Computed properties of La2ScTl9 (P-3m1)

This crystal was modelled from La2ScIn9 (P-3m1; itself made from LaIn3 by substitution) by replacing In by Tl.

PBEsol: plane-wave DFT (Quantum ESPRESSO), gave the structure
PET-OMAD-S: machine-learned potential, relaxed for itself

Computing times, on virtual CPUs of a shared server
Method | k-points | One run
PBEsol (Quantum ESPRESSO) | 6×6×4 | 5.6 min on 8 CPUs
r2SCAN (VASP) | 6×6×4 | not given
PET-OMAD-S | n/a | under 1 s on 1 CPU
One run is the wall time to compute the 12-atom cell from scratch, at fixed geometry with those k-points, plus any analysis of its bands, orbitals and charges, which differs between methods.

The density of states is a broadened average over interpolated bands, and can be 20% or more from the value at the Fermi level itself.

{"space_group": "P-3m1 (No. 164)", "abc_angstrom": [6.697, 6.697, 8.172], "angles": [90, 90, 120], "sites": [["Sc", "1b", 0, 0, 0.5], ["Tl", "6i", 0.3264, 0.1632, 0.1774], ["Tl", "3f", 0, 0.5, 0.5], ["La", "2d", 0.3333, 0.6667, 0.156]]}

Method | Formation energy (eV/atom) | Volume per atom (Å³) | Density of states within 0.4 eV of E_F (states/eV per atom)
PBEsol | −0.319 | 26.45 | 0.52
PET-OMAD-S | −0.272 | 26.46 | n/a

It has no band gap in PBEsol.

At 0 K, PET-OMAD-S finds it unstable, with imaginary vibration at the zone centre (down to 33i cm⁻¹).